Relaxed structures: Mg2CdZnS4

In Mg2CdZnS4, one Cd atom in 5 was replaced by Ag, Sb or Hg. All runs used one cell of 40 atoms, in which the atoms and the lattice relaxed.

Mg2CdZnS4 (I-42m), relaxed in HSE06 (our DFT code):
{"group": "I-42m", "cell": {"a": 5.678, "c": 11.223}, "sites": [["Cd", "2a", 0, 0, 0], ["Mg", "4d", 0, 0.5, 0.25], ["S", "8i", 0.2359, 0.2359, 0.6255], ["Zn", "2b", 0, 0, 0.5]]}

Mg2CdZnS4 (I-42m), relaxed in SG4 (VASP):
{"group": "I-42m", "cell": {"a": 5.637, "c": 11.119}, "sites": [["Cd", "2a", 0, 0, 0], ["Mg", "4d", 0, 0.5, 0.25], ["S", "8i", 0.2348, 0.2348, 0.6246], ["Zn", "2b", 0, 0, 0.5]]}

Mg2CdZnS4 (I-42m), relaxed in r2SCAN+D3(BJ)-ATM (our DFT code):
{"group": "I-42m", "cell": {"a": 5.649, "c": 11.134}, "sites": [["Cd", "2a", 0, 0, 0], ["Mg", "4d", 0, 0.5, 0.25], ["S", "8i", 0.2348, 0.2348, 0.6252], ["Zn", "2b", 0, 0, 0.5]]}

Ag substituting for Cd in Mg2CdZnS4 (I-42m), 1 in 5, spin-polarized, relaxed in HSE06 (our DFT code):
{"group": "I-4", "cell": {"a": 12.789, "c": 11.008}, "sites": [["Ag", "2a", 0, 0, 0], ["Cd", "8g", 0.1002, 0.2968, 0.5013], ["Mg", "2c", 0, 0.5, 0.25], ["Mg", "2d", 0, 0.5, 0.75], ["Mg", "8g", 0.0983, 0.8023, 0.7572], ["Mg", "8g", 0.0994, 0.8007, 0.2433], ["S", "8g", 0.0422, 0.651, 0.8757], ["S", "8g", 0.0474, 0.1396, 0.6294], ["S", "8g", 0.0533, 0.161, 0.1144], ["S", "8g", 0.056, 0.65, 0.3721], ["S", "8g", 0.2432, 0.7438, 0.6281], ["Zn", "2b", 0, 0, 0.5], ["Zn", "8g", 0.1028, 0.3058, 0.9978]]}

Ag substituting for Cd in Mg2CdZnS4 (I-42m), 1 in 5, spin-polarized, relaxed in PBEsol (our DFT code):
{"group": "I-4", "cell": {"a": 12.702, "c": 10.919}, "sites": [["Ag", "2a", 0, 0, 0], ["Cd", "8g", 0.1004, 0.2967, 0.5011], ["Mg", "2c", 0, 0.5, 0.25], ["Mg", "2d", 0, 0.5, 0.75], ["Mg", "8g", 0.098, 0.8025, 0.7577], ["Mg", "8g", 0.0993, 0.8012, 0.2426], ["S", "8g", 0.0417, 0.651, 0.8777], ["S", "8g", 0.0473, 0.1392, 0.6278], ["S", "8g", 0.0534, 0.1607, 0.1128], ["S", "8g", 0.0563, 0.6503, 0.373], ["S", "8g", 0.2426, 0.7432, 0.6267], ["Zn", "2b", 0, 0, 0.5], ["Zn", "8g", 0.1029, 0.3056, 0.9988]]}

Ag substituting for Cd in Mg2CdZnS4 (I-42m), 1 in 5, spin-polarized, relaxed in r2SCAN (our DFT code):
{"group": "I-4", "cell": {"a": 12.771, "c": 10.972}, "sites": [["Ag", "2a", 0, 0, 0], ["Cd", "8g", 0.1004, 0.2968, 0.5014], ["Mg", "2c", 0, 0.5, 0.25], ["Mg", "2d", 0, 0.5, 0.75], ["Mg", "8g", 0.0982, 0.8023, 0.7571], ["Mg", "8g", 0.0994, 0.8008, 0.2433], ["S", "8g", 0.0414, 0.6512, 0.8762], ["S", "8g", 0.0472, 0.1389, 0.6289], ["S", "8g", 0.0537, 0.1615, 0.1147], ["S", "8g", 0.0565, 0.6498, 0.3724], ["S", "8g", 0.243, 0.257, 0.8724], ["Zn", "2b", 0, 0, 0.5], ["Zn", "8g", 0.1028, 0.3055, 0.9985]]}

Ag substituting for Cd in Mg2CdZnS4 (I-42m), 1 in 5, spin-polarized, relaxed in r2SCAN+D3(BJ)-ATM (our DFT code):
{"group": "I-4", "cell": {"a": 12.728, "c": 10.909}, "sites": [["Ag", "2a", 0, 0, 0], ["Cd", "8g", 0.1004, 0.2966, 0.5015], ["Mg", "2c", 0, 0.5, 0.25], ["Mg", "2d", 0, 0.5, 0.75], ["Mg", "8g", 0.0981, 0.8024, 0.7574], ["Mg", "8g", 0.0993, 0.8008, 0.2429], ["S", "8g", 0.0414, 0.6511, 0.8763], ["S", "8g", 0.0472, 0.1388, 0.6291], ["S", "8g", 0.0537, 0.1616, 0.1143], ["S", "8g", 0.0564, 0.65, 0.3722], ["S", "8g", 0.2427, 0.743, 0.6279], ["Zn", "2b", 0, 0, 0.5], ["Zn", "8g", 0.1029, 0.3059, 0.9983]]}

Sb substituting for Cd in Mg2CdZnS4 (I-42m), 1 in 5, spin-polarized, relaxed in HSE06 (our DFT code):
{"group": "I-4", "cell": {"a": 12.905, "c": 10.987}, "sites": [["Cd", "8g", 0.1042, 0.2954, 0.5036], ["Mg", "2c", 0, 0.5, 0.25], ["Mg", "2d", 0, 0.5, 0.75], ["Mg", "8g", 0.0986, 0.7979, 0.2468], ["Mg", "8g", 0.1, 0.8023, 0.7539], ["S", "8g", 0.0435, 0.6516, 0.8729], ["S", "8g", 0.0478, 0.1385, 0.6301], ["S", "8g", 0.0503, 0.6498, 0.3753], ["S", "8g", 0.0576, 0.1753, 0.1209], ["S", "8g", 0.2414, 0.2558, 0.8722], ["Sb", "2a", 0, 0, 0], ["Zn", "2b", 0, 0, 0.5], ["Zn", "8g", 0.1028, 0.3133, 0.995]]}

Sb substituting for Cd in Mg2CdZnS4 (I-42m), 1 in 5, spin-polarized, relaxed in PBEsol (our DFT code):
{"group": "I-4", "cell": {"a": 12.829, "c": 10.887}, "sites": [["Cd", "8g", 0.1049, 0.2949, 0.5033], ["Mg", "2c", 0, 0.5, 0.25], ["Mg", "2d", 0, 0.5, 0.75], ["Mg", "8g", 0.0989, 0.7981, 0.2464], ["Mg", "8g", 0.0994, 0.8027, 0.7543], ["S", "8g", 0.0434, 0.6517, 0.8745], ["S", "8g", 0.0479, 0.138, 0.6285], ["S", "8g", 0.05, 0.6501, 0.3763], ["S", "8g", 0.0578, 0.1762, 0.1195], ["S", "8g", 0.2405, 0.2567, 0.8731], ["Sb", "2a", 0, 0, 0], ["Zn", "2b", 0, 0, 0.5], ["Zn", "8g", 0.1028, 0.3145, 0.9949]]}

Sb substituting for Cd in Mg2CdZnS4 (I-42m), 1 in 5, spin-polarized, relaxed in r2SCAN (our DFT code):
{"group": "I-4", "cell": {"a": 12.895, "c": 10.942}, "sites": [["Cd", "8g", 0.1044, 0.2954, 0.5037], ["Mg", "2c", 0, 0.5, 0.25], ["Mg", "2d", 0, 0.5, 0.75], ["Mg", "8g", 0.0987, 0.7978, 0.2469], ["Mg", "8g", 0.1, 0.8022, 0.7537], ["S", "8g", 0.0428, 0.6519, 0.8732], ["S", "8g", 0.0476, 0.1378, 0.6297], ["S", "8g", 0.0508, 0.6495, 0.3758], ["S", "8g", 0.058, 0.1762, 0.1212], ["S", "8g", 0.2406, 0.256, 0.8724], ["Sb", "2a", 0, 0, 0], ["Zn", "2b", 0, 0, 0.5], ["Zn", "8g", 0.1026, 0.3132, 0.9951]]}

Sb substituting for Cd in Mg2CdZnS4 (I-42m), 1 in 5, spin-polarized, relaxed in r2SCAN+D3(BJ)-ATM (our DFT code):
{"group": "I-4", "cell": {"a": 12.853, "c": 10.874}, "sites": [["Cd", "8g", 0.1048, 0.295, 0.5041], ["Mg", "2c", 0, 0.5, 0.25], ["Mg", "2d", 0, 0.5, 0.75], ["Mg", "8g", 0.0985, 0.7977, 0.2466], ["Mg", "8g", 0.0998, 0.8026, 0.7541], ["S", "8g", 0.0429, 0.6519, 0.873], ["S", "8g", 0.0477, 0.1376, 0.6301], ["S", "8g", 0.0503, 0.6497, 0.3757], ["S", "8g", 0.058, 0.1766, 0.1207], ["S", "8g", 0.2406, 0.2562, 0.8721], ["Sb", "2a", 0, 0, 0], ["Zn", "2b", 0, 0, 0.5], ["Zn", "8g", 0.1029, 0.314, 0.9947]]}

Hg substituting for Cd in Mg2CdZnS4 (I-42m), 1 in 5, relaxed in HSE06 (our DFT code):
{"group": "I-4", "cell": {"a": 12.703, "c": 11.218}, "sites": [["Cd", "8g", 0.1001, 0.2998, 0.4998], ["Hg", "2a", 0, 0, 0], ["Mg", "2c", 0, 0.5, 0.25], ["Mg", "2d", 0, 0.5, 0.75], ["Mg", "8g", 0.0996, 0.8, 0.7503], ["Mg", "8g", 0.1003, 0.8001, 0.2498], ["S", "8g", 0.0417, 0.6526, 0.8746], ["S", "8g", 0.0472, 0.1415, 0.6255], ["S", "8g", 0.0532, 0.1597, 0.1259], ["S", "8g", 0.0583, 0.6473, 0.3743], ["S", "8g", 0.2416, 0.2532, 0.8743], ["Zn", "2b", 0, 0, 0.5], ["Zn", "8g", 0.1001, 0.3006, 0.9996]]}

Hg substituting for Cd in Mg2CdZnS4 (I-42m), 1 in 5, relaxed in PBEsol (our DFT code):
{"group": "I-4", "cell": {"a": 12.622, "c": 11.133}, "sites": [["Cd", "8g", 0.1002, 0.2997, 0.4999], ["Hg", "2a", 0, 0, 0], ["Mg", "2c", 0, 0.5, 0.25], ["Mg", "2d", 0, 0.5, 0.75], ["Mg", "8g", 0.0996, 0.8, 0.7503], ["Mg", "8g", 0.1004, 0.8001, 0.2498], ["S", "8g", 0.0413, 0.6527, 0.876], ["S", "8g", 0.0471, 0.141, 0.6241], ["S", "8g", 0.0534, 0.1606, 0.1246], ["S", "8g", 0.0585, 0.6473, 0.3758], ["S", "8g", 0.2411, 0.2534, 0.8758], ["Zn", "2b", 0, 0, 0.5], ["Zn", "8g", 0.1002, 0.3009, 0.9996]]}

Hg substituting for Cd in Mg2CdZnS4 (I-42m), 1 in 5, relaxed in r2SCAN (our DFT code):
{"group": "I-4", "cell": {"a": 12.688, "c": 11.177}, "sites": [["Cd", "8g", 0.1002, 0.2997, 0.4999], ["Hg", "2a", 0, 0, 0], ["Mg", "2c", 0, 0.5, 0.25], ["Mg", "2d", 0, 0.5, 0.75], ["Mg", "8g", 0.0996, 0.7999, 0.7502], ["Mg", "8g", 0.1004, 0.8001, 0.2499], ["S", "8g", 0.041, 0.6528, 0.8749], ["S", "8g", 0.047, 0.1408, 0.6252], ["S", "8g", 0.0535, 0.1608, 0.1258], ["S", "8g", 0.0588, 0.6471, 0.3747], ["S", "8g", 0.2408, 0.2534, 0.8747], ["Zn", "2b", 0, 0, 0.5], ["Zn", "8g", 0.1001, 0.3008, 0.9996]]}

Hg substituting for Cd in Mg2CdZnS4 (I-42m), 1 in 5, relaxed in SG4 (VASP):
{"group": "I-4", "cell": {"a": 12.616, "c": 11.113}, "sites": [["Cd", "8g", 0.1002, 0.2998, 0.4998], ["Hg", "2a", 0, 0, 0], ["Mg", "2c", 0, 0.5, 0.25], ["Mg", "2d", 0, 0.5, 0.75], ["Mg", "8g", 0.0996, 0.8, 0.7503], ["Mg", "8g", 0.1004, 0.8001, 0.2498], ["S", "8g", 0.041, 0.6528, 0.8755], ["S", "8g", 0.047, 0.1408, 0.6246], ["S", "8g", 0.0535, 0.1606, 0.1251], ["S", "8g", 0.0588, 0.6472, 0.3752], ["S", "8g", 0.2409, 0.2534, 0.8752], ["Zn", "2b", 0, 0, 0.5], ["Zn", "8g", 0.1002, 0.3007, 0.9996]]}

Hg substituting for Cd in Mg2CdZnS4 (I-42m), 1 in 5, relaxed in r2SCAN+D3(BJ)-ATM (our DFT code):
{"group": "I-4", "cell": {"a": 12.64, "c": 11.127}, "sites": [["Cd", "8g", 0.1002, 0.2997, 0.4999], ["Hg", "2a", 0, 0, 0], ["Mg", "2c", 0, 0.5, 0.25], ["Mg", "2d", 0, 0.5, 0.75], ["Mg", "8g", 0.0996, 0.7999, 0.7503], ["Mg", "8g", 0.1004, 0.8001, 0.2498], ["S", "8g", 0.041, 0.6528, 0.8749], ["S", "8g", 0.047, 0.1407, 0.6253], ["S", "8g", 0.0535, 0.1609, 0.1259], ["S", "8g", 0.0588, 0.6472, 0.3746], ["S", "8g", 0.2408, 0.2535, 0.8746], ["Zn", "2b", 0, 0, 0.5], ["Zn", "8g", 0.1001, 0.3008, 0.9996]]}
